Computed properties of Sc2InBN4 (P2/m)

This crystal was modelled from Sc2InAlN4 (P2/m; itself made from ScN by substitution) by replacing Al by B.

Method
PBEsol: plane-wave DFT (Quantum ESPRESSO), gave the structure
PET-OMat-S: machine-learned potential, relaxed for itself
r2SCAN: meta-GGA DFT (VASP), at the PBEsol geometry

Computing times, on virtual CPUs of a shared server
Method | k-points | One run
PBEsol (Quantum ESPRESSO) | 5×8×5 | 2.8 min on 8 CPUs
r2SCAN (VASP) | 5×8×5 | not given
PET-OMat-S | n/a | under 1 s on 1 CPU
One run is the wall time to compute the 8-atom cell from scratch, at fixed geometry with those k-points, plus any analysis of its bands, orbitals and charges, which differs between methods.

The cell's proportions changed by 56% as it relaxed. A machine-learned potential finds that this structure, once disturbed, distorts and gains at least 51 meV per atom.

Structure
The crystal is monoclinic, P2/m (No. 10), with a = 5.355 Å, b = 3.352 Å, c = 5.645 Å, β = 95.3°. Its sites are N 2m (0.274, 0, 0.363), 2n (0.832, 1/2, 0.165); B 1g (1/2, 0, 1/2); Sc 1a (0, 0, 0), 1f (0, 1/2, 1/2); In 1e (1/2, 1/2, 0). Sc has 6 N at 2.02 to 2.41 Å.

Properties
Method | Band gap (eV) | Formation energy (eV/atom) | Volume per atom (Å³) | Bulk modulus (GPa)
PBEsol | 0.30 | −0.926 | 12.61 | n/a
PET-OMat-S | n/a | −0.867 | 13.27 | 97
r2SCAN | 0.66 | n/a | n/a | n/a

In PBEsol the gap is indirect; the valence edge is mainly N p; the conduction edge is mainly Sc d and In p.

Stability
At 0 K, PET-OMat-S finds it unstable, with imaginary vibration at the zone centre (down to 91i cm⁻¹).